Relaxed structures: Pb6SSe2Te3

Biaxial strain was applied to Pb6SSe2Te3 in the (001) plane. Positive strain is tensile. Indices refer to the conventional cell of the ordered crystal (C2/m). On the hexagonal axes of the simpler crystal in which S and Se aren't told apart, (001) is of the type {0001}. The atoms and the rest of the lattice relaxed, so that the only stress is the imposed one.

Pb6SSe2Te3 (C2/m), +1.2% biaxial strain in the (001) plane, relaxed in PBEsol (VASP):
{"group": "C2/m", "cell": {"a": 7.734, "b": 13.395, "c": 7.557, "beta": 109.96}, "sites": [["Pb", "4i", 0.2495, 0, 0.7686], ["Pb", "8j", 0.2395, 0.1633, 0.2287], ["S", "2a", 0, 0, 0], ["Se", "4g", 0, 0.3342, 0], ["Te", "2d", 0, 0.5, 0.5], ["Te", "4h", 0, 0.1697, 0.5]]}

Pb6SSe2Te3 (C2/m), +2.4% biaxial strain in the (001) plane, relaxed in PBEsol (VASP):
{"group": "C2/m", "cell": {"a": 7.826, "b": 13.554, "c": 7.476, "beta": 110.44}, "sites": [["Pb", "4i", 0.2498, 0, 0.7694], ["Pb", "8j", 0.2394, 0.1633, 0.2284], ["S", "2a", 0, 0, 0], ["Se", "4g", 0, 0.3342, 0], ["Te", "2d", 0, 0.5, 0.5], ["Te", "4h", 0, 0.1696, 0.5]]}

Pb6SSe2Te3 (C2/m), +3.6% biaxial strain in the (001) plane, relaxed in PBEsol (VASP):
{"group": "C2/m", "cell": {"a": 7.917, "b": 13.713, "c": 7.396, "beta": 110.92}, "sites": [["Pb", "4i", 0.2498, 0.5, 0.2297], ["Pb", "8j", 0.2394, 0.1634, 0.2281], ["S", "2a", 0, 0, 0], ["Se", "4g", 0, 0.3342, 0], ["Te", "2d", 0, 0.5, 0.5], ["Te", "4h", 0, 0.1695, 0.5]]}

Pb6SSe2Te3 (C2/m), +3.6% biaxial strain in the (001) plane, other dimensions held, relaxed in PBEsol (VASP):
{"group": "C2/m", "cell": {"a": 7.917, "b": 13.713, "c": 7.667, "beta": 110.15}, "sites": [["Pb", "4i", 0.2499, 0, 0.7693], ["Pb", "8j", 0.2399, 0.1634, 0.2297], ["S", "2a", 0, 0, 0], ["Se", "4g", 0, 0.3339, 0], ["Te", "2d", 0, 0.5, 0.5], ["Te", "4h", 0, 0.169, 0.5]]}
